Relaxed structures: PbO2

In PbO2, one Pb atom in 8 was replaced by Al, Ga or Bi. All runs used one cell of 24 atoms, in which the atoms and the lattice relaxed.

Al substituting for Pb in PbO2 (Pbcn), 1 in 8, spin-polarized, relaxed in r2SCAN:
24
Lattice="-4.9641 0 -5.5162 4.7736 0 -5.3405 -4.8688 -5.9667 -0.0878" pbc="T T T"
Pb -2.601 -4.034 -9.544
Pb -0.173 -0.955 -9.376
O -1.481 -2.42 -8.57
O -5.994 -5.212 -8.542
O -3.781 -3.742 -7.691
O 0.838 -0.57 -7.432
Al -4.988 -4.912 -6.873
Pb -2.684 -2.019 -6.84
O -6.195 -3.742 -6.055
O -1.076 -0.57 -6.139
O -1.369 -3.532 -5.841
O 3.594 -0.561 -5.665
O -8.584 -5.457 -5.233
O -3.982 -5.212 -5.204
O 1.243 -2.42 -5.001
O -3.643 -2.328 -4.984
Pb -0.065 -0.955 -4.195
Pb -2.506 -4.107 -4.115
O -6.166 -5.457 -3.173
O -1.369 -2.328 -3.246
O -3.643 -3.532 -2.389
O 1.132 -0.561 -2.39
Pb -4.893 -4.957 -1.445
Pb -2.328 -2.019 -1.391

Al substituting for Pb in PbO2 (Pbcn), 1 in 8, spin-polarized, relaxed in PBEsol:
24
Lattice="-4.9714 0 -5.5135 4.7943 0 -5.3502 -4.8829 -5.9528 -0.0816" pbc="T T T"
Pb -2.596 -4.025 -9.547
Pb -0.147 -0.964 -9.379
O -1.463 -2.429 -8.56
O -5.991 -5.209 -8.535
O -3.786 -3.722 -7.695
O 0.875 -0.548 -7.452
Al -4.994 -4.902 -6.871
Pb -2.681 -1.996 -6.838
O -1.096 -0.548 -6.127
O -6.201 -3.722 -6.048
O -1.353 -3.503 -5.828
O 3.603 -0.536 -5.654
O -8.578 -5.469 -5.243
O -3.996 -5.209 -5.208
O -3.659 -2.351 -4.994
O 1.241 -2.429 -5.019
Pb -0.074 -0.964 -4.201
Pb -2.508 -4.116 -4.115
O -1.356 -2.351 -3.236
O -6.203 -5.469 -3.149
O -3.662 -3.503 -2.402
O 1.147 -0.536 -2.412
Pb -4.905 -4.934 -1.44
Pb -2.335 -1.996 -1.391

Al substituting for Pb in PbO2 (Pbcn), 1 in 8, spin-polarized, relaxed in r2SCAN+rVV10:
24
Lattice="-4.9501 0 -5.4932 4.7597 0 -5.3179 -4.8549 -5.9357 -0.0877" pbc="T T T"
Pb -2.594 -4.02 -9.504
Pb -0.167 -0.96 -9.334
O -5.969 -5.186 -8.508
O -1.471 -2.418 -8.529
O -3.772 -3.712 -7.662
O 0.842 -0.562 -7.4
Al -4.974 -4.877 -6.845
Pb -2.679 -1.998 -6.811
O -1.08 -0.562 -6.114
O -6.176 -3.712 -6.027
O -1.359 -3.5 -5.809
O 3.573 -0.541 -5.627
O -8.544 -5.448 -5.224
O -3.979 -5.186 -5.182
O 1.233 -2.418 -4.985
O -3.639 -2.331 -4.967
Pb -0.071 -0.96 -4.18
Pb -2.499 -4.103 -4.098
O -1.359 -2.331 -3.229
O -6.164 -5.448 -3.148
O -3.639 -3.5 -2.387
O 1.139 -0.541 -2.393
Pb -4.879 -4.92 -1.439
Pb -2.319 -1.998 -1.385

Ga substituting for Pb in PbO2 (Pbcn), 1 in 8, spin-polarized, relaxed in r2SCAN:
24
Lattice="-4.9838 0 -5.5283 4.8086 0 -5.3676 -4.8962 -5.9936 -0.0804" pbc="T T T"
Pb -2.601 -4.049 -9.574
Pb -0.168 -0.968 -9.437
O -6.043 -5.26 -8.598
O -1.47 -2.425 -8.606
O -3.767 -3.709 -7.749
O 0.854 -0.615 -7.487
Ga -5.006 -4.895 -6.89
Pb -2.661 -2.016 -6.862
O -1.072 -0.615 -6.132
O -6.244 -3.709 -6.032
O -1.378 -3.565 -5.871
O 3.633 -0.572 -5.716
O -8.632 -5.476 -5.23
O -3.969 -5.26 -5.183
O 1.251 -2.425 -5.014
O -3.651 -2.34 -5.011
Pb -0.051 -0.968 -4.182
Pb -2.514 -4.105 -4.126
O -6.188 -5.476 -3.183
O -1.377 -2.34 -3.241
O -3.649 -3.565 -2.382
O 1.132 -0.572 -2.376
Pb -4.918 -4.98 -1.442
Pb -2.366 -2.016 -1.391

Ga substituting for Pb in PbO2 (Pbcn), 1 in 8, spin-polarized, relaxed in PBEsol:
24
Lattice="-4.9875 0 -5.5283 4.8214 0 -5.3759 -4.9044 -5.9869 -0.0762" pbc="T T T"
Pb -2.598 -4.043 -9.579
Pb -0.145 -0.979 -9.439
O -6.037 -5.265 -8.594
O -1.452 -2.439 -8.597
O -3.776 -3.688 -7.759
O 0.891 -0.591 -7.511
Ga -5.008 -4.888 -6.891
Pb -2.661 -1.998 -6.863
O -1.099 -0.591 -6.12
O -6.24 -3.688 -6.024
O -1.364 -3.542 -5.861
O 3.636 -0.55 -5.702
O -8.615 -5.494 -5.244
O -3.979 -5.265 -5.189
O -3.665 -2.367 -5.021
O 1.244 -2.439 -5.033
Pb -0.063 -0.979 -4.191
Pb -2.515 -4.117 -4.127
O -6.223 -5.494 -3.162
O -1.364 -2.367 -3.233
O -3.665 -3.542 -2.394
O 1.144 -0.55 -2.399
Pb -4.925 -4.967 -1.439
Pb -2.368 -1.998 -1.392

Ga substituting for Pb in PbO2 (Pbcn), 1 in 8, spin-polarized, relaxed in r2SCAN+rVV10:
24
Lattice="-4.9677 0 -5.5085 4.7931 0 -5.3484 -4.8804 -5.9634 -0.0801" pbc="T T T"
Pb -2.593 -4.034 -9.54
Pb -0.162 -0.973 -9.4
O -6.017 -5.237 -8.566
O -1.458 -2.425 -8.57
O -3.76 -3.679 -7.724
O 0.858 -0.604 -7.461
Ga -4.99 -4.859 -6.866
Pb -2.655 -1.995 -6.836
O -1.077 -0.604 -6.11
O -6.219 -3.679 -6.007
O -1.368 -3.534 -5.844
O 3.613 -0.555 -5.683
O -8.588 -5.467 -5.222
O -3.962 -5.237 -5.165
O 1.24 -2.425 -5.002
O -3.645 -2.344 -4.995
Pb -0.057 -0.973 -4.171
Pb -2.506 -4.099 -4.111
O -6.184 -5.467 -3.161
O -1.366 -2.344 -3.227
O -3.643 -3.534 -2.379
O 1.137 -0.555 -2.379
Pb -4.902 -4.945 -1.437
Pb -2.357 -1.995 -1.386

Bi substituting for Pb in PbO2 (Pbcn), 1 in 8, relaxed in r2SCAN:
24
Lattice="-5.0649 0 -5.5218 5.0402 0 -5.4989 -5.0526 -5.9837 -0.0114" pbc="T T T"
Pb -0.035 -1.071 -9.66
Pb -2.548 -4.071 -9.649
O -6.225 -5.379 -8.657
O -1.401 -2.413 -8.686
O -3.738 -3.614 -7.835
O 1.116 -0.573 -7.837
Bi -5.068 -4.957 -6.899
Pb -2.544 -1.927 -6.893
O -6.398 -3.614 -5.963
O -1.373 -3.562 -5.921
O -1.147 -0.573 -5.939
O 3.856 -0.575 -5.904
O -8.956 -5.404 -5.119
O -3.911 -5.379 -5.142
O -3.701 -2.398 -5.111
O 1.37 -2.413 -5.09
Pb -2.536 -4.031 -4.138
Pb 0.004 -1.071 -4.116
O -6.22 -5.404 -3.181
O -1.37 -2.398 -3.166
O -3.698 -3.562 -2.356
O 1.178 -0.575 -2.35
Pb -5.056 -4.917 -1.389
Pb -2.527 -1.927 -1.384

Bi substituting for Pb in PbO2 (Pbcn), 1 in 8, relaxed in PBEsol:
24
Lattice="-5.0796 0 -5.5192 5.0544 0 -5.496 -5.067 -5.9714 -0.0116" pbc="T T T"
Pb -0.035 -1.08 -9.655
Pb -2.556 -4.075 -9.644
O -1.396 -2.429 -8.67
O -6.252 -5.388 -8.644
O -3.755 -3.585 -7.844
O 1.127 -0.555 -7.846
Bi -5.083 -4.934 -6.896
Pb -2.552 -1.91 -6.89
O -6.411 -3.585 -5.948
O -1.364 -3.531 -5.904
O -1.159 -0.555 -5.923
O 3.854 -0.55 -5.886
O -8.969 -5.417 -5.132
O -3.913 -5.388 -5.148
O -3.725 -2.417 -5.125
O 1.364 -2.429 -5.099
Pb -2.543 -4.033 -4.136
Pb 0.004 -1.08 -4.114
O -6.251 -5.417 -3.165
O -1.361 -2.417 -3.148
O -3.722 -3.531 -2.369
O 1.194 -0.55 -2.364
Pb -5.07 -4.895 -1.388
Pb -2.534 -1.91 -1.383

Bi substituting for Pb in PbO2 (Pbcn), 1 in 8, relaxed in r2SCAN+rVV10:
24
Lattice="-5.063 0 -5.4934 5.0386 0 -5.4711 -5.0508 -5.9398 -0.0112" pbc="T T T"
Pb -2.547 -4.06 -9.6
Pb -0.034 -1.082 -9.611
O -6.228 -5.355 -8.605
O -1.396 -2.412 -8.633
O -3.742 -3.568 -7.805
O 1.12 -0.553 -7.806
Bi -5.066 -4.902 -6.864
Pb -2.543 -1.894 -6.857
O -6.39 -3.568 -5.923
O -1.365 -3.517 -5.882
O -1.151 -0.553 -5.9
O 3.847 -0.551 -5.863
O -8.945 -5.383 -5.102
O -3.904 -5.355 -5.123
O -3.706 -2.4 -5.095
O 1.365 -2.412 -5.072
Pb -2.535 -4.02 -4.117
Pb 0.004 -1.082 -4.095
O -6.226 -5.383 -3.155
O -1.363 -2.4 -3.139
O -3.704 -3.517 -2.353
O 1.186 -0.551 -2.349
Pb -5.054 -4.863 -1.382
Pb -2.526 -1.894 -1.377
